Relaxed structures: Sn4S5Te2Se

Biaxial strain was applied to a sheet of Sn4S5Te2Se in its plane. Positive strain is tensile. Only the atoms relaxed in the strained cells.

A sheet of Sn4S5Te2Se, -0.5% biaxial strain in its plane, relaxed in PBE (GPAW):
12
Lattice="3.7907 0 0 0 13.1655 0 0 0 16.3873" pbc="T T F"
Se 1.895 10.991 6.483
S 0 1.15 6.729
S 1.895 4.397 6.719
S 0 7.627 6.729
Sn 0 9.888 8.093
Sn 1.895 0.002 8.163
Sn 0 3.336 8.167
Sn 1.895 6.547 8.198
S 0 5.462 9.635
S 0 12.034 9.561
Te 1.895 8.797 10.031
Te 1.895 2.179 10.075

A sheet of Sn4S5Te2Se, +0.5% biaxial strain in its plane, relaxed in PBE (GPAW):
12
Lattice="3.8288 0 0 0 13.2978 0 0 0 16.3873" pbc="T T F"
Se 1.914 11.101 6.5
S 0 1.162 6.743
S 1.914 4.44 6.732
S 0 7.706 6.739
Sn 0 9.988 8.102
Sn 1.914 0.001 8.163
Sn 0 3.37 8.173
Sn 1.914 6.61 8.19
S 0 5.52 9.619
S 0 12.159 9.55
Te 1.914 8.879 10.013
Te 1.914 2.201 10.058

A sheet of Sn4S5Te2Se, +1% biaxial strain in its plane, relaxed in PBE (GPAW):
12
Lattice="3.8478 0 0 0 13.364 0 0 0 16.3873" pbc="T T F"
Se 1.924 11.156 6.508
S 0 1.169 6.75
S 1.924 4.461 6.738
S 0 7.746 6.745
Sn 0 10.038 8.106
Sn 1.924 0.001 8.163
Sn 0 3.388 8.176
Sn 1.924 6.641 8.187
S 0 12.221 9.545
S 0 5.549 9.612
Te 1.924 8.92 10.004
Te 1.924 2.211 10.05
